Relaxed structures: FeF2

One point defect at a time was put into FeF2: F vacancy; Fe vacancy. The perfect cell has 24 atoms. Its lattice was held, and the atoms relaxed.

FeF2 (Pa-3), spin-polarized, relaxed in PBEsol:
{"group": "Pa-3", "cell": {"a": 5.077}, "sites": [["F", "8c", 0.159, 0.659, 0.841], ["Fe", "4a", 0, 0, 0]]}

A neutral F vacancy in FeF2 (Pa-3), 24-atom cell, spin-polarized, relaxed in PBEsol:
{"group": "R3", "cell": {"a": 7.18, "c": 17.586}, "sites": [["F", "3a", 0, 0, 0.1787], ["F", "3a", 0, 0, 0.3611], ["F", "3a", 0, 0, 0.6784], ["F", "9b", 0.0311, 0.4367, 0.6076], ["F", "9b", 0.1043, 0.3386, 0.4508], ["F", "9b", 0.1184, 0.7065, 0.7185], ["F", "9b", 0.1266, 0.7137, 0.2228], ["Fe", "3a", 0, 0, 0.4867], ["Fe", "3a", 0, 0, 0.9742], ["Fe", "9b", 0.0072, 0.5358, 0.4978], ["Fe", "9b", 0.1587, 0.8205, 0.3331]]}

A neutral Fe vacancy in FeF2 (Pa-3), 24-atom cell, spin-polarized, relaxed in PBEsol:
{"group": "R-3", "cell": {"a": 7.18, "c": 17.586}, "sites": [["F", "6c", 0, 0, 0.1711], ["F", "6c", 0, 0, 0.336], ["F", "18f", 0.0222, 0.413, 0.6039], ["F", "18f", 0.0241, 0.2616, 0.4439], ["Fe", "3b", 0, 0, 0.5], ["Fe", "9d", 0, 0.5, 0.5], ["Fe", "9e", 0, 0.5, 0]]}
